Relaxed structures: Rh2Sn3Pb

In Rh2Sn3Pb, every Rh atom was replaced by Co or Ru. Each began in the structure of Rh2Sn3Pb, and the atoms and the lattice relaxed within its symmetry.

Rh2Sn3Pb (Fmm2), relaxed in optB86b-vdW (VASP):
{"group": "Fmm2", "cell": {"a": 5.765, "b": 9.29, "c": 9.132}, "sites": [["Pb", "4a", 0, 0, 0.3428], ["Rh", "8b", 0.25, 0.25, 0.245], ["Sn", "4a", 0, 0, 0.6707], ["Sn", "8c", 0, 0.1626, 0.9983]]}

Rh2Sn3Pb (Fmm2), relaxed in rMS-RPBEl (VASP):
{"group": "Fmm2", "cell": {"a": 5.73, "b": 9.289, "c": 9.114}, "sites": [["Pb", "4a", 0, 0, 0.1568], ["Rh", "8b", 0.25, 0.25, 0.2553], ["Sn", "4a", 0, 0, 0.8291], ["Sn", "8c", 0, 0.1628, 0.5018]]}

Rh2Sn3Pb (Fmm2), relaxed in r2SCAN+rVV10 (our DFT code):
{"group": "Fmm2", "cell": {"a": 5.748, "b": 9.236, "c": 9.065}, "sites": [["Pb", "4a", 0, 0, 0.3433], ["Rh", "8b", 0.25, 0.25, 0.2446], ["Sn", "4a", 0, 0, 0.6716], ["Sn", "8c", 0, 0.1626, 0.9979]]}

Rh2Sn3Pb (Fmm2), relaxed in HSE12 (our DFT code):
{"group": "Fmm2", "cell": {"a": 5.716, "b": 9.198, "c": 9.062}, "sites": [["Pb", "4a", 0, 0, 0.3429], ["Rh", "8b", 0.25, 0.25, 0.2447], ["Sn", "4a", 0, 0, 0.6711], ["Sn", "8c", 0, 0.1631, 0.9983]]}

Co2Sn3Pb (Fmm2), relaxed in PBEsol (our DFT code):
{"group": "Fmm2", "cell": {"a": 5.462, "b": 9.027, "c": 8.929}, "sites": [["Co", "8b", 0.25, 0.25, 0.2458], ["Pb", "4a", 0, 0, 0.3378], ["Sn", "4a", 0, 0, 0.6717], ["Sn", "8c", 0, 0.1668, 0.9994]]}

Co2Sn3Pb (Fmm2), relaxed in optB86b-vdW (VASP):
{"group": "Fmm2", "cell": {"a": 5.512, "b": 9.103, "c": 9.0}, "sites": [["Co", "8b", 0.25, 0.25, 0.2456], ["Pb", "4a", 0, 0, 0.838], ["Sn", "4a", 0, 0, 0.1719], ["Sn", "8c", 0, 0.1667, 0.4994]]}

Co2Sn3Pb (Fmm2), relaxed in r2SCAN+rVV10 (our DFT code):
{"group": "Fmm2", "cell": {"a": 5.461, "b": 9.039, "c": 8.947}, "sites": [["Co", "8b", 0.25, 0.25, 0.2455], ["Pb", "4a", 0, 0, 0.338], ["Sn", "4a", 0, 0, 0.6721], ["Sn", "8c", 0, 0.1669, 0.9994]]}

Co2Sn3Pb (Fmm2), relaxed in HSE12 (our DFT code):
{"group": "Fmm2", "cell": {"a": 5.443, "b": 8.994, "c": 8.89}, "sites": [["Co", "8b", 0.25, 0.25, 0.2449], ["Pb", "4a", 0, 0, 0.3374], ["Sn", "4a", 0, 0, 0.6738], ["Sn", "8c", 0, 0.1684, 0.9995]]}

Ru2Sn3Pb (Fmm2), relaxed in optB86b-vdW (VASP):
{"group": "Fmm2", "cell": {"a": 5.803, "b": 9.199, "c": 9.062}, "sites": [["Pb", "4a", 0, 0, 0.1588], ["Ru", "8b", 0.25, 0.25, 0.254], ["Sn", "4a", 0, 0, 0.8302], ["Sn", "8c", 0, 0.1631, 0.5015]]}

Ru2Sn3Pb (Fmm2), relaxed in rMS-RPBEl (VASP):
{"group": "Fmm2", "cell": {"a": 5.773, "b": 9.193, "c": 9.051}, "sites": [["Pb", "4a", 0, 0, 0.8414], ["Ru", "8b", 0.25, 0.25, 0.2459], ["Sn", "4a", 0, 0, 0.1695], ["Sn", "8c", 0, 0.1634, 0.4987]]}

Ru2Sn3Pb (Fmm2), relaxed in HSE12 (our DFT code):
{"group": "Fmm2", "cell": {"a": 5.802, "b": 9.071, "c": 8.948}, "sites": [["Pb", "4a", 0, 0, 0.3395], ["Ru", "8b", 0.25, 0.25, 0.246], ["Sn", "4a", 0, 0, 0.6711], ["Sn", "8c", 0, 0.1648, 0.9987]]}

Co2Sn3Pb (Fmm2), held on the lattice of Rh2Sn3Pb, relaxed in r2SCAN (our DFT code):
{"group": "Fmm2", "cell": {"a": 5.778, "b": 9.279, "c": 9.1}, "sites": [["Co", "8b", 0.25, 0.25, 0.2438], ["Pb", "4a", 0, 0, 0.3366], ["Sn", "4a", 0, 0, 0.6781], ["Sn", "8c", 0, 0.1699, 0.9988]]}

Co2Sn3Pb (Fmm2), held on the lattice of Rh2Sn3Pb, relaxed in PBEsol (our DFT code):
{"group": "Fmm2", "cell": {"a": 5.718, "b": 9.225, "c": 9.066}, "sites": [["Co", "8b", 0.25, 0.25, 0.2448], ["Pb", "4a", 0, 0, 0.3365], ["Sn", "4a", 0, 0, 0.6757], ["Sn", "8c", 0, 0.1691, 0.9991]]}

Co2Sn3Pb (Fmm2), held on the lattice of Rh2Sn3Pb, relaxed in optB86b-vdW (VASP):
{"group": "Fmm2", "cell": {"a": 5.766, "b": 9.29, "c": 9.132}, "sites": [["Co", "8b", 0.25, 0.25, 0.2445], ["Pb", "4a", 0, 0, 0.8369], ["Sn", "4a", 0, 0, 0.1758], ["Sn", "8c", 0, 0.1688, 0.4992]]}

Co2Sn3Pb (Fmm2), held on the lattice of Rh2Sn3Pb, relaxed in r2SCAN+rVV10 (our DFT code):
{"group": "Fmm2", "cell": {"a": 5.749, "b": 9.236, "c": 9.064}, "sites": [["Co", "8b", 0.25, 0.25, 0.2558], ["Pb", "4a", 0, 0, 0.1633], ["Sn", "4a", 0, 0, 0.8227], ["Sn", "8c", 0, 0.1695, 0.5012]]}

Co2Sn3Pb (Fmm2), held on the lattice of Rh2Sn3Pb, relaxed in HSE12 (our DFT code):
{"group": "Fmm2", "cell": {"a": 5.717, "b": 9.199, "c": 9.06}, "sites": [["Co", "8b", 0.25, 0.25, 0.2435], ["Pb", "4a", 0, 0, 0.3352], ["Sn", "4a", 0, 0, 0.6791], ["Sn", "8c", 0, 0.1718, 0.9994]]}
